Relaxed structures: Sc2ZrS3

One point defect at a time was put into Sc2ZrS3: S vacancy (next to 3 Sc and 3 Zr); Sc vacancy; S interstitial. The perfect cell has 36 atoms. Its lattice was held, and the atoms relaxed.

A neutral S vacancy (next to 3 Sc and 3 Zr) in Sc2ZrS3 (P63/mmc), 36-atom cell, relaxed in r2SCAN:
{"group": "P31m", "cell": {"a": 6.232, "c": 18.967}, "sites": [["S", "1a", 0, 0, 0.8294], ["S", "2b", "1/3", "2/3", 0.6638], ["S", "2b", "1/3", "2/3", 0.8353], ["S", "3c", 0, 0.333, 0.1635], ["S", "3c", 0, 0.3333, 0.3381], ["S", "3c", 0, 0.6657, 0.998], ["S", "3c", 0, 0.6674, 0.5034], ["Sc", "1a", 0, 0, 0.0761], ["Sc", "1a", 0, 0, 0.4241], ["Sc", "2b", "1/3", "2/3", 0.0763], ["Sc", "2b", "1/3", "2/3", 0.425], ["Sc", "3c", 0, 0.3305, 0.9191], ["Sc", "3c", 0, 0.337, 0.5823], ["Zr", "3c", 0, 0.6622, 0.7466], ["Zr", "3c", 0, 0.6668, 0.2509]]}

A neutral S vacancy (next to 3 Sc and 3 Zr) in Sc2ZrS3 (P63/mmc), 36-atom cell, relaxed in PBEsol:
{"group": "P31m", "cell": {"a": 6.169, "c": 18.683}, "sites": [["S", "1a", 0, 0, 0.8285], ["S", "2b", "1/3", "2/3", 0.6645], ["S", "2b", "1/3", "2/3", 0.8351], ["S", "3c", 0, 0.3328, 0.1642], ["S", "3c", 0, 0.3334, 0.3373], ["S", "3c", 0, 0.6652, 0.998], ["S", "3c", 0, 0.6686, 0.5032], ["Sc", "1a", 0, 0, 0.0766], ["Sc", "1a", 0, 0, 0.4234], ["Sc", "2b", "1/3", "2/3", 0.0769], ["Sc", "2b", "1/3", "2/3", 0.4242], ["Sc", "3c", 0, 0.3295, 0.9184], ["Sc", "3c", 0, 0.3404, 0.582], ["Zr", "3c", 0, 0.6606, 0.7477], ["Zr", "3c", 0, 0.6668, 0.251]]}

A neutral Sc vacancy in Sc2ZrS3 (P63/mmc), 36-atom cell, relaxed in r2SCAN:
{"group": "P31m", "cell": {"a": 6.232, "c": 18.967}, "sites": [["S", "1a", 0, 0, 0.6635], ["S", "1a", 0, 0, 0.8364], ["S", "2b", "1/3", "2/3", 0.6641], ["S", "2b", "1/3", "2/3", 0.8381], ["S", "3c", 0, 0.3322, 0.1628], ["S", "3c", 0, 0.3339, 0.3353], ["S", "3c", 0, 0.6667, 0.4992], ["S", "3c", 0, 0.6679, 0.0015], ["Sc", "1a", 0, 0, 0.4212], ["Sc", "2b", "1/3", "2/3", 0.0809], ["Sc", "2b", "1/3", "2/3", 0.4215], ["Sc", "3c", 0, 0.3276, 0.9228], ["Sc", "3c", 0, 0.3337, 0.5772], ["Zr", "3c", 0, 0.6658, 0.2476], ["Zr", "3c", 0, 0.6679, 0.751]]}

A neutral Sc vacancy in Sc2ZrS3 (P63/mmc), 36-atom cell, relaxed in PBEsol:
{"group": "P31m", "cell": {"a": 6.169, "c": 18.683}, "sites": [["S", "1a", 0, 0, 0.6646], ["S", "1a", 0, 0, 0.8361], ["S", "2b", "1/3", "2/3", 0.6649], ["S", "2b", "1/3", "2/3", 0.8375], ["S", "3c", 0, 0.3286, 0.1625], ["S", "3c", 0, 0.3335, 0.3343], ["S", "3c", 0, 0.6666, 0.4992], ["S", "3c", 0, 0.6713, 0.0022], ["Sc", "1a", 0, 0, 0.4209], ["Sc", "2b", "1/3", "2/3", 0.0811], ["Sc", "2b", "1/3", "2/3", 0.421], ["Sc", "3c", 0, 0.33, 0.9224], ["Sc", "3c", 0, 0.3335, 0.5777], ["Zr", "3c", 0, 0.665, 0.2473], ["Zr", "3c", 0, 0.6669, 0.7516]]}

A neutral S interstitial in Sc2ZrS3 (P63/mmc), 36-atom cell, relaxed in r2SCAN (doubtful: the result may have an error that comes from the set-up or the analysis):
37
Lattice="0 6.2321 0 -5.3971 -3.116 0 0 0 18.9666" pbc="T T T"
Sc -5.315 -0.991 1.36
Sc -1.704 -0.957 1.399
Sc -3.48 2.119 1.399
S -5.325 1.121 2.924
S -1.545 1.186 2.886
S -3.491 4.176 2.924
Zr -3.3 0.172 4.282
Zr -2.04 3.239 4.855
Zr -0.014 5.962 4.855
S -5.269 -0.965 5.242
S -2.176 0.821 6.513
S -3.636 3.74 6.779
S -0.378 4.33 6.779
Sc -0.188 1.969 7.772
Sc -2.094 -1.079 8.298
Sc -3.78 1.842 8.298
S -0.177 -0.031 9.623
S -1.914 2.978 9.623
S -3.899 -0.174 9.671
Sc -2.007 0.918 11.073
Sc -3.734 4.067 11.112
Sc -0.144 4.081 11.112
S -1.902 -1.093 12.67
S -3.696 2.016 12.67
S -0.12 2.008 12.668
Zr -3.659 -0.035 14.271
Zr -1.854 3.086 14.274
Zr -0.053 6.199 14.274
S -1.807 -1.041 15.877
S -3.605 2.072 15.877
S -0.007 2.074 15.881
Sc -3.558 -2.054 17.445
Sc -5.356 1.062 17.445
Sc -1.753 1.065 17.432
S -3.517 0.047 18.891
S -5.319 3.145 18.881
S -1.735 3.169 18.881

A neutral S interstitial in Sc2ZrS3 (P63/mmc), 36-atom cell, relaxed in PBEsol (doubtful: the result may have an error that comes from the set-up or the analysis):
37
Lattice="0 6.1689 0 -5.3424 -3.0844 0 0 0 18.6826" pbc="T T T"
Sc -5.231 -0.964 1.34
Sc -1.707 -0.935 1.407
Sc -3.444 2.073 1.407
S -5.306 1.091 2.907
S -1.478 1.203 2.877
S -3.489 4.113 2.907
Zr -3.27 0.169 4.163
Zr -5.331 2.842 4.769
Zr -1.985 3.216 4.769
S -5.179 -0.934 5.204
S -2.146 0.818 6.359
S -3.6 3.691 6.651
S -0.384 4.29 6.651
Sc -0.201 1.94 7.675
Sc -2.08 -1.063 8.158
Sc -3.741 1.814 8.158
S -3.871 -0.179 9.533
S -0.174 -0.032 9.467
S -1.896 2.949 9.467
Sc -1.987 0.909 10.911
Sc -3.693 4.007 10.954
Sc -0.157 4.051 10.954
S -1.886 -1.08 12.493
S -3.659 1.991 12.493
S -0.121 1.987 12.481
Zr -3.626 -0.037 14.058
Zr -1.838 3.053 14.06
Zr -0.055 6.135 14.06
S -1.792 -1.034 15.633
S -3.572 2.05 15.633
S -0.01 2.05 15.633
Sc -3.528 -2.031 17.18
Sc -5.304 1.044 17.18
Sc -1.736 1.054 17.163
S -3.472 0.051 18.599
S -5.269 3.106 18.615
S -1.725 3.137 18.615
